Relaxed structures: WFe4Al

One point defect at a time was put into WFe4Al: Al-on-Fe antisite; Al-on-W antisite. The perfect cell has 24 atoms. Its lattice was held, and the atoms relaxed.

WFe4Al (F-43m), spin-polarized, relaxed in r2SCAN (VASP):
{"group": "F-43m", "cell": {"a": 6.715}, "sites": [["Al", "4c", 0.25, 0.25, 0.25], ["Fe", "16e", 0.1249, 0.1249, 0.6249], ["W", "4a", 0, 0, 0]]}

WFe4Al (F-43m), spin-polarized, relaxed in PBEsol (VASP):
{"group": "F-43m", "cell": {"a": 6.577}, "sites": [["Al", "4c", 0.25, 0.25, 0.25], ["Fe", "16e", 0.1251, 0.1251, 0.6251], ["W", "4a", 0, 0, 0]]}

A neutral Al-on-Fe antisite in WFe4Al (F-43m), 24-atom cell, spin-polarized, relaxed in r2SCAN (VASP):
{"group": "R3m", "cell": {"a": 9.497, "c": 11.632}, "sites": [["Al", "3a", 0, 0, 0.3759], ["Al", "3a", 0, 0, 0.7496], ["Al", "9b", 0.0029, 0.5015, 0.7501], ["Fe", "9b", 0.001, 0.5005, 0.3755], ["Fe", "9b", 0.0844, 0.1689, 0.5426], ["Fe", "9b", 0.1671, 0.0836, 0.2067], ["Fe", "18c", 0.0002, 0.2503, 0.8755], ["W", "3a", 0, 0, 0.9987], ["W", "9b", 0.1691, 0.3382, 0.3326]]}

A neutral Al-on-Fe antisite in WFe4Al (F-43m), 24-atom cell, spin-polarized, relaxed in PBEsol (VASP):
{"group": "R3m", "cell": {"a": 9.302, "c": 11.392}, "sites": [["Al", "3a", 0, 0, 0.3791], ["Al", "3a", 0, 0, 0.7515], ["Al", "9b", 0.0019, 0.501, 0.7495], ["Fe", "9b", 0.0843, 0.1685, 0.548], ["Fe", "9b", 0.1685, 0.0842, 0.2101], ["Fe", "9b", 0.173, 0.346, 0.7074], ["Fe", "18c", 0.0002, 0.2502, 0.8718], ["W", "3a", 0, 0, 0.9988], ["W", "9b", 0.1696, 0.3392, 0.3316]]}

A neutral Al-on-W antisite in WFe4Al (F-43m), 24-atom cell, spin-polarized, relaxed in r2SCAN (VASP):
{"group": "P-43m", "cell": {"a": 6.715}, "sites": [["Al", "1a", 0, 0, 0], ["Al", "4e", 0.2488, 0.2488, 0.2488], ["Fe", "4e", 0.3755, 0.3755, 0.6245], ["Fe", "12i", 0.1256, 0.1256, 0.6242], ["W", "3c", 0, 0.5, 0.5]]}

A neutral Al-on-W antisite in WFe4Al (F-43m), 24-atom cell, spin-polarized, relaxed in PBEsol (VASP):
{"group": "P-43m", "cell": {"a": 6.577}, "sites": [["Al", "1a", 0, 0, 0], ["Al", "4e", 0.2484, 0.2484, 0.2484], ["Fe", "4e", 0.3765, 0.3765, 0.6235], ["Fe", "12i", 0.1251, 0.1251, 0.6253], ["W", "3c", 0, 0.5, 0.5]]}
